Trigonal Hf3Si3C4Ge2 from first principles

Hf3Si3C4Ge2 was modelled from Sn3Si3C4Ge2 (P3m1; itself made from SiC by substitution) by replacing Sn by Hf.

Method
The geometry is from rev-vdW-DF2 (VASP, 520 eV cutoff) under symmetry constraints.

Computing times, on virtual CPUs of a shared server
Method | k-points | One run
rev-vdW-DF2 (VASP) | 11×11×2 | not given
r2SCAN (GPAW) | 11×11×2 | 4.7 min on 4 CPUs
One run is the wall time to compute the 12-atom cell from scratch, at fixed geometry with those k-points, plus any analysis of its bands, orbitals and charges, which differs between methods.

A machine-learned potential finds that this structure, once disturbed, distorts and gains at least 154 meV per atom. The density of states is a broadened average over interpolated bands, and can be 20% or more from the value at the Fermi level itself.

Structure
data_Hf3Si3C4Ge2
_symmetry_space_group_name_H-M 'P3m1'
_symmetry_Int_Tables_number 156
_cell_length_a 3.319
_cell_length_b 3.319
_cell_length_c 19.662
_cell_angle_alpha 90
_cell_angle_beta 90
_cell_angle_gamma 120
loop_
_atom_site_label
_atom_site_fract_x
_atom_site_fract_y
_atom_site_fract_z
C1 0 0 0.407
C2 0.3333 0.6667 0.6549
C3 0.6667 0.3333 0.2519
C4 0.6667 0.3333 0.531
Si1 0.6667 0.3333 0.6287
Si2 0 0 0.501
Si3 0 0 0.9943
Ge1 0 0 0.8729
Ge2 0.3333 0.6667 0.0685
Hf1 0.3333 0.6667 0.764
Hf2 0.6667 0.3333 0.3628
Hf3 0.3333 0.6667 0.2091

Properties
Method | Volume per atom (Å³) | Density of states within 0.4 eV of E_F (states/eV per atom)
rev-vdW-DF2 | 15.63 | 0.28

It has no band gap in rev-vdW-DF2, and the states at the Fermi level are mainly Hf d and Ge p.